Relaxed structures from a DFT study of Sn on Nb's site in LiNbO3 (R3c)

They can include metastable forms and reference structures, such as a clean host or a free molecule. Learned potentials proposed many of the starting structures, and made any amorphous part.

A periodic cell (Li16Nb15O48Sn, charge -1), relaxed in r2SCAN:
80
Lattice="-5.1376 -8.8986 0 -10.2753 0 0 -5.1376 -2.9662 -9.2559" pbc="T T T"
Li -15.429 -11.841 -9.252
Li -5.155 -2.974 -9.248
Nb -17.978 -10.374 -8.551
Nb -12.857 -10.37 -8.552
Nb -15.416 -5.947 -8.552
Nb -10.275 -5.93 -8.538
O -14.531 -10.557 -7.674
O -9.379 -10.532 -7.66
O -17.291 -8.833 -7.674
O -12.167 -8.838 -7.676
O -14.426 -7.307 -7.668
O -9.296 -7.302 -7.66
O -11.957 -6.103 -7.662
O -6.821 -6.12 -7.684
O -14.715 -4.404 -7.675
O -9.583 -4.394 -7.661
O -6.734 -2.851 -7.674
O -11.844 -2.839 -7.68
Li -15.417 -8.901 -6.932
Li -10.295 -8.907 -6.896
Li -7.685 -4.462 -6.916
Li -12.846 -4.418 -6.916
Sn -5.141 -2.97 -6.309
Nb -12.846 -7.405 -6.226
Nb -7.718 -7.416 -6.225
Nb -10.275 -2.972 -6.225
O -16.101 -10.323 -5.353
O -13.841 -8.78 -5.353
O -11.176 -7.574 -5.355
O -8.411 -5.888 -5.361
O -11.247 -4.341 -5.361
O -10.987 -10.259 -5.336
O -8.681 -8.788 -5.348
O -16.31 -7.595 -5.347
O -13.553 -5.892 -5.342
O -6.18 -4.39 -5.343
O -13.661 -3.158 -5.35
O -8.605 -3.121 -5.342
Li -12.852 -1.503 -4.663
Li -12.83 -10.372 -4.644
Li -10.279 -5.935 -4.591
Li -5.16 -5.919 -4.638
Nb -12.888 -4.388 -3.951
Nb -7.639 -4.437 -3.952
Nb -10.307 -8.963 -3.948
Nb -15.414 -8.896 -3.921
O -9.607 -7.373 -3.063
O -11.857 -5.787 -3.063
O -9.361 -4.638 -3.067
O -11.969 -9.063 -3.015
O -6.813 -9.076 -3.034
O -14.726 -7.362 -3.033
O -6.719 -5.828 -3.016
O -4.257 -4.624 -3.024
O -12.146 -2.906 -3.015
O -7.016 -2.904 -3.019
O -9.289 -1.362 -3.033
O -4.15 -1.375 -3.022
Li -12.831 -7.377 -2.322
Li -7.745 -7.411 -2.32
Li -10.259 -3 -2.312
Li -5.139 -2.968 -2.275
Nb -10.277 -5.937 -1.679
Nb -5.152 -5.938 -1.603
Nb -7.713 -1.473 -1.602
Nb -2.565 -1.481 -1.603
O -13.542 -8.843 -0.712
O -8.401 -8.848 -0.725
O -11.285 -7.28 -0.745
O -6.127 -7.306 -0.721
O -13.745 -6.105 -0.724
O -8.606 -6.134 -0.742
O -10.935 -4.386 -0.745
O -5.829 -4.392 -0.718
O -8.694 -2.847 -0.726
O -3.563 -2.849 -0.719
O -11.17 -1.655 -0.718
O -6.035 -1.659 -0.714
Li -12.825 -4.454 -0.006
Li -7.722 -4.46 -0.014

A periodic cell (Li16Nb15O48Sn, charge +1), relaxed in r2SCAN:
80
Lattice="-5.1376 -8.8986 0 -10.2753 0 0 -5.1376 -2.9662 -9.2559" pbc="T T T"
Li -12.829 -7.358 -9.224
Li -7.715 -7.409 -9.221
Li -10.22 -3.04 -9.246
Nb -17.721 -10.341 -8.673
Nb -15.45 -5.951 -8.559
Nb -12.859 -10.331 -8.537
Nb -10.265 -5.953 -8.539
O -17.237 -8.827 -7.662
O -14.427 -7.289 -7.666
O -9.296 -7.327 -7.658
O -11.97 -6.102 -7.685
O -6.856 -6.12 -7.7
O -14.818 -4.388 -7.679
O -9.594 -4.414 -7.652
O -11.733 -2.863 -7.741
O -6.769 -2.889 -7.724
O -14.496 -10.538 -7.644
O -12.15 -8.832 -7.627
O -9.031 -10.657 -7.257
Li -12.888 -4.365 -7.04
Li -15.383 -8.872 -6.876
Li -7.79 -4.525 -6.946
Li -10.285 -8.856 -6.785
Sn -5.375 -3.02 -6.308
Nb -12.86 -7.35 -6.238
Nb -7.708 -7.41 -6.22
Nb -10.285 -2.971 -6.22
O -13.678 -2.567 -6.03
O -16.062 -10.306 -5.357
O -8.409 -5.873 -5.36
O -13.55 -5.731 -5.394
O -8.601 -3.158 -5.352
O -11.051 -10.26 -5.335
O -13.848 -8.703 -5.342
O -8.725 -8.719 -5.32
O -16.315 -7.584 -5.329
O -11.212 -7.547 -5.332
O -6.16 -4.472 -5.268
O -11.337 -4.293 -5.329
Li -10.21 -5.97 -4.659
Li -12.881 -10.348 -4.609
Li -7.683 -10.286 -4.648
Li -15.401 -5.949 -4.596
Nb -10.339 -8.959 -3.933
Nb -15.414 -8.889 -3.913
Nb -7.655 -4.457 -3.929
Nb -12.793 -4.587 -3.843
O -6.826 -9.095 -3.057
O -9.437 -4.647 -3.075
O -4.247 -4.623 -3.055
O -12.239 -2.914 -3.147
O -4.178 -1.391 -3.05
O -11.988 -9.074 -2.994
O -9.627 -7.367 -3.049
O -14.732 -7.337 -3.027
O -6.754 -5.833 -2.961
O -7.054 -2.926 -3.01
O -9.288 -1.344 -3.025
O -11.913 -5.909 -2.936
Li -12.895 -7.498 -2.305
Li -7.728 -7.48 -2.349
Li -5.153 -2.992 -2.278
Li -10.309 -2.937 -2.339
Nb -10.15 -5.893 -1.671
Nb -5.159 -5.955 -1.584
Nb -7.716 -1.484 -1.575
Nb -2.612 -1.495 -1.631
O -11.19 -1.737 -0.8
O -13.53 -8.843 -0.658
O -8.372 -8.84 -0.744
O -11.159 -7.332 -0.729
O -6.084 -7.323 -0.673
O -8.534 -6.092 -0.719
O -10.964 -4.451 -0.735
O -5.82 -4.405 -0.719
O -3.579 -2.862 -0.729
O -8.721 -2.849 -0.717
O -6.036 -1.686 -0.722
O -13.762 -6.168 -0.622
Li -10.318 -0.115 -0.103

A periodic cell (Li16Nb15O48Sn, charge +3), relaxed in r2SCAN:
80
Lattice="-5.1376 -8.8986 0 -10.2753 0 0 -5.1376 -2.9662 -9.2559" pbc="T T T"
Li -12.801 -7.479 -9.227
Li -10.137 -3.036 -9.231
Nb -17.621 -10.361 -8.816
Nb -15.335 -5.959 -8.639
Nb -10.301 -5.869 -8.595
Nb -12.85 -10.4 -8.532
O -14.629 -4.374 -7.787
O -14.508 -10.595 -7.659
O -17.335 -8.867 -7.682
O -12.251 -8.816 -7.692
O -9.207 -7.213 -7.72
O -6.772 -5.995 -7.651
O -9.603 -4.35 -7.704
O -11.884 -2.835 -7.651
O -14.464 -7.291 -7.631
O -11.903 -6.175 -7.628
O -6.574 -2.797 -7.623
Li -10.546 -8.34 -7.167
Li -7.77 -4.327 -6.984
Li -15.427 -8.956 -6.892
Li -12.772 -4.446 -6.925
O -9.476 -9.681 -6.423
Nb -7.605 -7.218 -6.412
Sn -5.115 -3.295 -6.285
Nb -12.916 -7.441 -6.195
Nb -10.3 -3.007 -6.214
O -10.583 -10.245 -5.598
O -8.671 -8.954 -5.447
O -16.355 -7.654 -5.366
O -11.177 -7.678 -5.367
O -11.248 -4.384 -5.351
O -13.65 -3.223 -5.379
O -8.582 -3.199 -5.382
O -16.084 -10.359 -5.329
O -13.866 -8.813 -5.324
O -8.445 -5.969 -5.305
O -13.573 -5.916 -5.319
O -6.182 -4.574 -5.289
Li -10.318 -5.98 -4.726
Li -12.802 -1.623 -4.618
Li -15.417 -6.033 -4.528
Li -7.965 -1.53 -4.531
Nb -15.492 -8.905 -3.918
Nb -12.878 -4.45 -3.929
Nb -7.636 -4.454 -3.942
Nb -10.311 -8.837 -3.826
O -6.883 -9.09 -3.062
O -9.528 -7.355 -3.059
O -12.181 -2.913 -3.058
O -7.021 -2.874 -3.097
O -11.997 -9.067 -3.046
O -14.795 -7.362 -3.049
O -11.831 -5.834 -3.027
O -4.235 -4.677 -2.992
O -9.395 -4.57 -3.033
O -4.21 -1.357 -3.037
O -9.293 -1.339 -3.011
O -6.767 -5.813 -2.944
Li -12.917 -7.366 -2.541
Li -10.328 -2.886 -2.421
Li -5.14 -2.988 -2.313
Li -7.693 -7.441 -2.245
Nb -10.178 -5.776 -1.732
Nb -5.175 -5.955 -1.579
Nb -7.744 -1.471 -1.604
Nb -2.589 -1.511 -1.629
O -11.104 -7.37 -0.771
O -3.596 -2.86 -0.768
O -11.169 -1.728 -0.78
O -8.339 -8.868 -0.694
O -6.123 -7.332 -0.695
O -8.608 -6.144 -0.728
O -10.996 -4.437 -0.671
O -5.821 -4.413 -0.692
O -8.675 -2.907 -0.74
O -6.053 -1.652 -0.739
O -13.542 -8.863 -0.641
O -13.774 -6.216 -0.638
Li -10.358 -0.09 -0.158
Li -2.671 -4.471 -0.105

A periodic cell (Li16Nb15O48Sn, atomic moments summing to 0.8 μB), relaxed in r2SCAN:
80
Lattice="-5.1376 -8.8986 0 -10.2753 0 0 -5.1376 -2.9662 -9.2559" pbc="T T T"
Li -15.425 -11.845 -9.255
Li -7.715 -7.415 -9.251
Nb -17.969 -10.37 -8.56
Nb -12.857 -10.387 -8.553
Nb -15.419 -5.963 -8.561
Nb -10.271 -5.92 -8.546
O -14.53 -10.565 -7.673
O -9.381 -10.54 -7.659
O -12.145 -8.876 -7.656
O -17.3 -8.834 -7.67
O -14.419 -7.325 -7.669
O -9.276 -7.285 -7.668
O -11.942 -6.139 -7.656
O -6.803 -6.115 -7.666
O -14.661 -4.432 -7.71
O -9.59 -4.392 -7.661
O -6.727 -2.869 -7.681
O -11.85 -2.839 -7.686
Li -10.248 -8.864 -6.971
Li -15.431 -8.915 -6.928
Li -12.798 -4.455 -6.933
Li -7.707 -4.464 -6.906
Sn -5.108 -3.038 -6.386
Nb -12.874 -7.43 -6.24
Nb -7.723 -7.418 -6.223
Nb -10.282 -2.959 -6.227
O -16.113 -10.318 -5.355
O -13.859 -8.789 -5.352
O -8.719 -8.787 -5.351
O -11.175 -7.682 -5.358
O -8.41 -5.888 -5.354
O -11.273 -4.334 -5.372
O -11.049 -10.329 -5.312
O -16.32 -7.592 -5.345
O -13.53 -5.91 -5.346
O -6.184 -4.372 -5.348
O -13.692 -3.158 -5.327
O -8.628 -3.13 -5.332
Li -2.588 -1.494 -4.655
Li -10.278 -5.917 -4.595
Li -5.154 -5.915 -4.626
Li -7.771 -1.48 -4.591
Nb -15.43 -8.889 -3.915
Nb -10.262 -8.858 -3.876
Nb -12.878 -4.393 -3.943
Nb -7.643 -4.43 -3.948
O -11.838 -5.79 -3.062
O -9.361 -4.636 -3.053
O -11.945 -9.056 -3.018
O -6.836 -9.078 -3.042
O -14.737 -7.36 -3.035
O -9.554 -7.337 -3.028
O -6.72 -5.811 -3.016
O -4.248 -4.634 -3.027
O -12.15 -2.9 -3.018
O -7.014 -2.878 -3.043
O -4.179 -1.375 -3.041
O -9.298 -1.347 -3.023
Li -12.834 -7.376 -2.314
Li -7.698 -7.4 -2.29
Li -10.255 -2.979 -2.331
Li -5.143 -2.974 -2.282
Nb -10.281 -5.889 -1.639
Nb -5.146 -5.928 -1.602
Nb -7.712 -1.473 -1.602
Nb -2.562 -1.485 -1.605
O -13.533 -8.833 -0.728
O -8.4 -8.843 -0.736
O -11.272 -7.265 -0.742
O -6.132 -7.299 -0.725
O -13.744 -6.106 -0.719
O -8.616 -6.114 -0.715
O -10.97 -4.362 -0.738
O -5.823 -4.386 -0.726
O -8.697 -2.853 -0.735
O -3.567 -2.843 -0.727
O -11.174 -1.653 -0.709
O -6.041 -1.658 -0.71
Li -15.412 -8.893 -0.048
Li -7.699 -4.454 -0.007

A periodic cell (Li16Nb15O48Sn, charge +2, atomic moments summing to 0.9 μB), relaxed in r2SCAN:
80
Lattice="-5.1376 -8.8986 0 -10.2753 0 0 -5.1376 -2.9662 -9.2559" pbc="T T T"
Li -12.818 -7.352 -9.221
Li -7.714 -7.407 -9.214
Li -10.181 -3.082 -9.241
Nb -17.625 -10.33 -8.747
Nb -12.886 -10.318 -8.554
Nb -10.261 -5.97 -8.545
Nb -15.443 -5.927 -8.539
O -14.526 -10.54 -7.658
O -17.249 -8.843 -7.658
O -9.285 -7.327 -7.651
O -11.962 -6.142 -7.687
O -6.843 -6.117 -7.682
O -9.625 -4.412 -7.656
O -11.782 -2.869 -7.715
O -6.837 -2.921 -7.745
O -12.169 -8.848 -7.617
O -14.435 -7.266 -7.644
O -14.805 -4.341 -7.614
O -9.078 -10.624 -7.297
Li -12.821 -4.467 -7.11
Li -7.847 -4.548 -6.968
Li -15.386 -8.876 -6.862
Li -10.343 -8.783 -6.774
Sn -5.494 -3.052 -6.315
Nb -12.866 -7.358 -6.224
Nb -7.703 -7.413 -6.211
Nb -10.28 -2.967 -6.218
O -13.745 -2.343 -6.149
O -11.027 -10.278 -5.353
O -8.411 -5.881 -5.351
O -13.536 -5.74 -5.378
O -8.595 -3.168 -5.359
O -16.06 -10.307 -5.347
O -13.844 -8.719 -5.333
O -8.718 -8.74 -5.325
O -16.312 -7.594 -5.326
O -11.21 -7.565 -5.326
O -11.371 -4.275 -5.341
O -6.152 -4.51 -5.231
Li -10.223 -5.967 -4.688
Li -12.869 -10.356 -4.598
Li -7.607 -10.228 -4.562
Li -15.378 -5.97 -4.579
Nb -15.401 -8.889 -3.906
Nb -10.31 -8.944 -3.919
Nb -7.637 -4.473 -3.917
Nb -12.779 -4.602 -3.821
O -9.607 -7.37 -3.05
O -9.442 -4.625 -3.08
O -12.229 -2.916 -3.139
O -4.16 -1.401 -3.059
O -11.97 -9.088 -2.998
O -6.808 -9.1 -3.043
O -14.73 -7.333 -3.025
O -4.235 -4.63 -3.047
O -7.058 -2.93 -3.003
O -9.276 -1.338 -3.009
O -11.887 -5.923 -2.919
O -6.755 -5.837 -2.937
Li -12.896 -7.505 -2.357
Li -7.714 -7.489 -2.344
Li -5.146 -3 -2.293
Li -10.305 -2.905 -2.343
Nb -10.124 -5.836 -1.695
Nb -5.141 -5.962 -1.567
Nb -7.704 -1.483 -1.572
Nb -2.606 -1.501 -1.624
O -8.369 -8.839 -0.757
O -11.183 -1.74 -0.779
O -11.09 -7.355 -0.75
O -8.527 -6.08 -0.723
O -10.95 -4.455 -0.7
O -5.812 -4.406 -0.721
O -3.571 -2.867 -0.721
O -8.718 -2.829 -0.686
O -6.029 -1.691 -0.718
O -13.509 -8.829 -0.644
O -6.07 -7.317 -0.643
O -13.731 -6.17 -0.634
Li -10.307 -0.101 -0.157

A periodic cell (Li16Nb15O48Sn, charge -2, atomic moments summing to 0.9 μB), relaxed in r2SCAN:
80
Lattice="-5.1376 -8.8986 0 -10.2753 0 0 -5.1376 -2.9662 -9.2559" pbc="T T T"
Li -10.288 -11.848 -9.255
Nb -12.852 -10.412 -8.598
Nb -10.261 -5.969 -8.592
Nb -15.417 -5.94 -8.551
Nb -17.974 -10.367 -8.549
O -14.539 -10.54 -7.658
O -9.381 -10.53 -7.664
O -17.281 -8.836 -7.666
O -14.439 -7.303 -7.67
O -9.285 -7.32 -7.661
O -11.964 -6.089 -7.653
O -6.822 -6.117 -7.684
O -14.708 -4.404 -7.669
O -6.728 -2.868 -7.67
O -11.857 -2.839 -7.68
O -12.203 -8.853 -7.644
O -9.615 -4.409 -7.627
Li -15.402 -8.902 -6.925
Li -10.313 -8.92 -6.915
Li -7.699 -4.47 -6.919
Li -12.835 -4.424 -6.914
Nb -12.801 -7.397 -6.28
Nb -10.237 -2.977 -6.27
Sn -5.146 -2.97 -6.308
Nb -7.729 -7.418 -6.224
O -16.321 -7.587 -5.35
O -11.157 -7.57 -5.355
O -8.417 -5.886 -5.36
O -16.107 -10.325 -5.344
O -10.992 -10.257 -5.338
O -8.678 -8.795 -5.341
O -13.848 -8.731 -5.321
O -13.557 -5.885 -5.335
O -6.175 -4.398 -5.339
O -11.252 -4.293 -5.321
O -13.674 -3.144 -5.346
O -8.585 -3.118 -5.342
Li -12.831 -10.352 -4.655
Li -10.279 -5.915 -4.591
Li -5.155 -5.935 -4.641
Li -12.84 -1.515 -4.647
Nb -15.399 -8.934 -3.971
Nb -12.888 -4.432 -4.001
Nb -10.309 -8.956 -3.947
Nb -7.635 -4.432 -3.947
O -9.602 -7.373 -3.059
O -11.852 -5.801 -3.058
O -9.363 -4.635 -3.066
O -11.972 -9.061 -3.016
O -6.822 -9.065 -3.027
O -14.761 -7.379 -2.999
O -6.734 -5.826 -3.015
O -4.266 -4.611 -3.01
O -12.184 -2.925 -2.985
O -7.005 -2.905 -3.013
O -9.281 -1.382 -3.033
O -4.164 -1.368 -3.021
Li -12.843 -7.389 -2.322
Li -7.736 -7.42 -2.309
Li -10.277 -3.011 -2.33
Li -5.125 -2.965 -2.274
Nb -10.286 -5.937 -1.678
Nb -2.519 -1.476 -1.657
Nb -5.113 -5.938 -1.648
Nb -7.722 -1.475 -1.599
O -13.547 -8.842 -0.712
O -8.407 -8.842 -0.714
O -11.28 -7.288 -0.74
O -6.133 -7.262 -0.682
O -13.723 -6.103 -0.724
O -8.618 -6.123 -0.744
O -10.942 -4.386 -0.743
O -5.837 -4.393 -0.705
O -8.689 -2.856 -0.719
O -3.571 -2.798 -0.685
O -11.147 -1.652 -0.719
O -6.046 -1.649 -0.716
Li -10.278 -8.892 0
Li -7.712 -4.477 -0.003
Li -12.828 -4.434 -0.013

A periodic cell (Li16Nb15O48Sn, charge +3), relaxed in r2SCAN:
80
Lattice="-5.1376 -8.8986 0 -10.2753 0 0 -5.1376 -2.9662 -9.2559" pbc="T T T"
Li -12.763 -7.469 -9.157
Li -10.271 -2.991 -9.207
Nb -15.659 -6.208 -8.753
O -13.798 -4.625 -8.817
Nb -17.94 -10.377 -8.461
Nb -12.851 -10.388 -8.523
Nb -10.23 -5.925 -8.529
O -12.183 -8.856 -7.652
O -9.223 -7.333 -7.69
O -14.44 -7.159 -7.665
O -11.806 -2.883 -7.678
O -6.63 -2.888 -7.674
O -14.507 -10.581 -7.636
O -9.365 -10.638 -7.603
O -17.268 -8.866 -7.619
O -11.889 -6.161 -7.646
O -6.827 -6.072 -7.574
O -9.545 -4.414 -7.641
Li -10.295 -8.864 -7.06
Li -15.358 -8.912 -6.875
Li -7.67 -4.396 -6.932
Li -12.639 -4.463 -6.823
Nb -12.832 -7.387 -6.21
Nb -7.708 -7.412 -6.227
Nb -10.252 -2.979 -6.219
Sn -5.209 -2.858 -6.158
O -13.878 -8.753 -5.387
O -11.252 -4.335 -5.358
O -13.687 -3.204 -5.394
O -16.064 -10.347 -5.325
O -8.693 -8.84 -5.35
O -16.345 -7.619 -5.325
O -11.169 -7.562 -5.323
O -13.534 -5.87 -5.348
O -8.458 -5.931 -5.283
O -6.147 -4.397 -5.329
O -8.582 -3.179 -5.317
O -11.116 -10.204 -5.235
Li -12.974 -10.364 -4.89
Li -15.397 -5.931 -4.653
Li -12.79 -1.561 -4.657
Li -10.371 -5.919 -4.644
Nb -10.184 -8.944 -4.039
Nb -7.697 -4.572 -3.989
Nb -15.404 -8.906 -3.912
Nb -12.877 -4.396 -3.947
O -11.775 -5.756 -3.07
O -6.787 -9.109 -3.005
O -14.713 -7.384 -3.041
O -9.533 -7.37 -3.03
O -6.7 -5.864 -3.025
O -4.202 -4.687 -2.978
O -6.936 -2.958 -2.994
O -12.163 -2.883 -3.045
O -9.203 -1.364 -3.04
O -4.168 -1.368 -3.016
O -11.93 -8.912 -2.943
O -9.293 -4.585 -2.917
Li -10.276 -2.952 -2.629
Li -12.855 -7.21 -2.449
Li -7.655 -7.476 -2.273
Li -5.019 -3.066 -2.239
Nb -7.419 -1.47 -1.96
Nb -10.241 -6.117 -1.708
Nb -5.179 -5.979 -1.614
Nb -2.569 -1.485 -1.597
O -8.394 -8.873 -0.7
O -11.323 -7.353 -0.734
O -6.205 -7.317 -0.739
O -13.774 -6.375 -0.718
O -8.649 -6.12 -0.656
O -11.091 -4.516 -0.696
O -5.764 -4.436 -0.699
O -3.546 -2.88 -0.74
O -11.153 -1.695 -0.658
O -6.003 -1.682 -0.719
O -8.595 -2.759 -0.566
O -8.603 -0.445 -0.404
Li -2.79 -4.599 -0.128
Li -5.337 -8.845 -0.028

A periodic cell (Li16Nb15O48Sn, charge +1), relaxed in r2SCAN:
80
Lattice="-5.1376 -8.8986 0 -10.2753 0 0 -5.1376 -2.9662 -9.2559" pbc="T T T"
Li -7.862 -7.479 -9.218
Li -12.846 -7.405 -9.21
Li -10.194 -3.013 -9.214
Nb -15.564 -6.139 -8.79
Nb -17.745 -10.415 -8.715
Nb -12.824 -10.374 -8.488
Nb -10.291 -5.901 -8.526
O -19.564 -11.207 -7.87
O -14.453 -3.868 -7.758
O -17.36 -8.893 -7.67
O -12.184 -8.792 -7.664
O -9.294 -7.288 -7.667
O -14.429 -7.166 -7.666
O -6.809 -6.091 -7.658
O -9.564 -4.385 -7.653
O -11.764 -2.863 -7.689
O -14.516 -10.534 -7.643
O -11.956 -6.062 -7.638
O -6.742 -2.833 -7.557
Li -15.414 -8.885 -6.884
Li -7.709 -4.469 -6.927
Li -10.4 -8.707 -6.798
Li -12.757 -4.356 -6.844
Nb -7.736 -7.406 -6.222
Nb -12.88 -7.344 -6.216
Nb -10.253 -2.956 -6.207
Sn -5.206 -2.994 -6.133
O -11.005 -10.197 -5.385
O -8.718 -8.801 -5.392
O -13.869 -8.731 -5.37
O -16.332 -7.611 -5.358
O -16.094 -10.318 -5.346
O -11.196 -7.551 -5.344
O -8.441 -5.9 -5.322
O -13.567 -5.826 -5.333
O -6.163 -4.502 -5.316
O -11.266 -4.301 -5.333
O -8.578 -3.146 -5.33
O -13.707 -3.107 -5.23
Li -12.875 -10.332 -4.663
Li -10.33 -5.905 -4.718
Li -17.968 -10.373 -4.644
Li -15.411 -5.986 -4.594
Nb -10.304 -8.977 -3.968
Nb -15.426 -8.888 -3.922
Nb -7.63 -4.461 -3.95
Nb -12.888 -4.379 -3.899
O -11.946 -9.074 -3.064
O -9.534 -7.371 -3.064
O -6.986 -2.915 -3.052
O -9.261 -1.352 -3.073
O -6.819 -9.094 -3.03
O -14.767 -7.344 -3.032
O -11.852 -5.808 -3.04
O -6.756 -5.83 -2.969
O -9.385 -4.599 -3.019
O -4.243 -4.641 -2.955
O -12.127 -2.906 -2.97
O -4.156 -1.359 -3.01
Li -10.247 -2.915 -2.486
Li -12.874 -7.429 -2.424
Li -7.654 -7.47 -2.262
Li -5.129 -2.984 -2.232
Nb -10.154 -5.998 -1.825
Nb -5.176 -5.931 -1.569
Nb -7.69 -1.505 -1.633
Nb -2.589 -1.478 -1.592
O -13.458 -8.815 -0.867
O -11.199 -7.341 -0.76
O -8.369 -8.838 -0.695
O -6.157 -7.31 -0.695
O -8.634 -6.107 -0.706
O -11.054 -4.485 -0.691
O -5.842 -4.389 -0.692
O -8.737 -2.828 -0.727
O -3.568 -2.847 -0.714
O -6.02 -1.671 -0.726
O -11.161 -1.645 -0.694
O -13.812 -6.18 -0.611
Li -15.399 -8.906 -0.179

A periodic cell (Li38Nb37O114Sn, charge -1), relaxed in r2SCAN:
190
Lattice="7.7065 10.3818 4.6279 12.8441 -1.4831 -4.6279 -5.1376 11.8649 -4.6279" pbc="T T T"
O 8.404 8.946 -7.674
O 6.113 10.497 -7.676
O 8.603 11.71 -7.668
Li 5.151 8.887 -6.913
Li 10.278 8.923 -6.912
Li 7.692 13.346 -6.905
Sn 7.705 10.383 -6.303
Nb 10.273 5.939 -6.235
Nb 2.572 10.382 -6.235
Nb 10.272 14.83 -6.236
O 12.16 3.026 -5.368
O 9.279 4.565 -5.369
O 6.802 5.752 -5.369
O 11.952 5.755 -5.368
O 4.43 7.458 -5.365
O 1.572 9.02 -5.369
O 11.877 9.009 -5.365
O -0.894 10.205 -5.366
O 1.88 11.93 -5.369
O 12.169 11.918 -5.371
O 4.145 13.482 -5.37
O 6.81 14.683 -5.364
O 11.957 14.656 -5.367
O 9.591 16.376 -5.369
O 11.849 17.919 -5.368
O 9.581 7.451 -5.344
O 6.654 8.963 -5.345
O 4.229 10.225 -5.345
O 9.461 10.182 -5.346
O 7.001 12.003 -5.343
O 9.305 13.474 -5.348
Li 10.272 11.844 -4.653
Li 10.275 2.971 -4.624
Li 2.568 7.42 -4.617
Li 7.685 7.431 -4.641
Li 12.841 7.416 -4.617
Li 0.001 11.866 -4.623
Li 5.157 11.879 -4.644
Li 7.708 16.315 -4.617
Li 12.842 16.316 -4.624
Nb 5.204 8.907 -3.954
Nb 10.236 8.955 -3.954
Nb 7.677 13.289 -3.953
Nb 10.272 0.005 -3.919
Nb 7.705 4.46 -3.929
Nb 12.858 4.454 -3.934
Nb -0.006 8.886 -3.933
Nb 2.576 13.346 -3.929
Nb 12.836 13.345 -3.929
Nb -2.567 13.351 -3.919
Nb 10.264 17.81 -3.933
Nb 15.411 17.794 -3.919
O 8.59 -0.172 -3.054
O 10.954 1.549 -3.057
O 8.696 3.093 -3.057
O 6.028 4.273 -3.052
O 11.172 4.278 -3.06
O 13.534 5.992 -3.055
O 0.989 7.532 -3.055
O 11.279 7.562 -3.064
O 3.475 8.698 -3.065
O 0.687 10.432 -3.059
O -1.568 11.988 -3.058
O 13.835 11.985 -3.051
O 0.897 13.17 -3.057
O -1.876 14.895 -3.054
O 3.254 14.891 -3.051
O 8.362 14.888 -3.064
O 13.524 14.885 -3.056
O 11.258 16.438 -3.059
O 16.404 16.426 -3.053
O 8.593 17.624 -3.056
O 13.731 17.612 -3.059
O 5.825 1.544 -3.048
O 3.56 3.085 -3.049
O 13.839 3.085 -3.049
O 3.257 5.979 -3.048
O 8.391 5.992 -3.046
O 6.128 7.523 -3.027
O -1.682 8.72 -3.049
O 8.596 8.727 -3.027
O 13.744 8.731 -3.049
O 5.826 10.439 -3.026
O 10.972 10.447 -3.026
O 16.1 10.441 -3.049
O 3.56 11.985 -3.046
O 8.693 11.983 -3.026
O 6.016 13.179 -3.027
O 11.165 13.172 -3.046
O 16.301 13.172 -3.048
O 0.991 16.432 -3.048
O 6.115 16.438 -3.048
O 3.457 17.622 -3.05
O 10.96 19.344 -3.049
Li 7.708 1.491 -2.307
Li 0.004 5.934 -2.308
Li 5.139 5.931 -2.302
Li 15.41 5.937 -2.308
Li 10.284 5.955 -2.326
Li 2.583 10.365 -2.326
Li 7.706 10.383 -2.292
Li 12.846 10.386 -2.301
Li 0.004 14.827 -2.307
Li 5.133 14.832 -2.302
Li 10.251 14.83 -2.326
Li 15.406 14.831 -2.307
Li 7.704 19.278 -2.308
Nb 0.001 2.968 -1.609
Nb 5.139 2.969 -1.613
Nb 10.282 2.983 -1.615
Nb 2.59 7.44 -1.634
Nb 7.702 7.416 -1.61
Nb 12.812 7.425 -1.634
Nb 17.979 7.419 -1.61
Nb 0.008 11.852 -1.615
Nb 5.137 11.87 -1.61
Nb 10.277 11.865 -1.61
Nb 15.41 11.867 -1.613
Nb 2.568 16.313 -1.613
Nb 7.714 16.285 -1.634
Nb 12.826 16.316 -1.614
Nb 5.135 20.764 -1.608
O 1.883 0.061 -0.734
O 4.145 1.605 -0.739
O 1.678 2.792 -0.732
O 6.813 2.795 -0.735
O 4.454 4.51 -0.737
O 9.582 4.519 -0.743
O 6.717 6.049 -0.727
O 1.581 6.067 -0.745
O 11.845 6.055 -0.738
O 4.251 7.238 -0.73
O 9.382 7.243 -0.733
O 14.505 7.238 -0.744
O 1.887 8.963 -0.739
O 7.022 8.957 -0.726
O 12.157 8.966 -0.731
O 17.295 8.96 -0.734
O 4.146 10.502 -0.734
O 9.283 10.505 -0.725
O 14.418 10.504 -0.736
O 19.555 10.503 -0.736
O 1.688 11.69 -0.741
O 6.811 11.69 -0.724
O 11.952 11.695 -0.725
O 17.087 11.69 -0.737
O 4.446 13.406 -0.727
O 9.588 13.407 -0.735
O 14.724 13.406 -0.737
O 6.707 14.947 -0.732
O 11.845 14.941 -0.743
O 1.578 14.95 -0.736
O 4.244 16.136 -0.735
O 9.383 16.134 -0.737
O 7.03 17.845 -0.745
O 1.883 17.855 -0.738
O 4.143 19.399 -0.734
O 1.675 20.585 -0.735
Li 2.57 4.461 0.002
Li 7.706 4.451 0.01
Li 5.139 8.901 0.007
Li 10.274 8.902 0.008
Li 15.404 8.898 0.002
Li 20.543 8.896 -0.002
Li 7.706 13.349 0.008
Li 2.567 13.35 0.01
Li 12.844 13.351 0.009
Li 5.144 17.794 0.002
Nb 5.138 5.935 0.704
Nb 10.273 5.936 0.699
Nb 2.57 10.384 0.698
Nb 7.706 10.384 0.706
Nb 12.841 10.383 0.704
Nb 5.138 14.831 0.704
Nb 10.274 14.831 0.698
O 3.462 5.759 1.577
O 5.824 7.476 1.581
O 10.957 7.479 1.578
O 3.565 9.02 1.577
O 8.695 9.019 1.584
O 13.831 9.02 1.577
O 6.029 10.207 1.583
O 11.163 10.206 1.582
O 8.394 11.923 1.584
O 6.129 13.466 1.583
O 8.595 14.65 1.577
O 5.824 16.369 1.577
Li 7.705 7.416 2.325
Li 5.136 11.867 2.325
Li 10.277 11.867 2.325
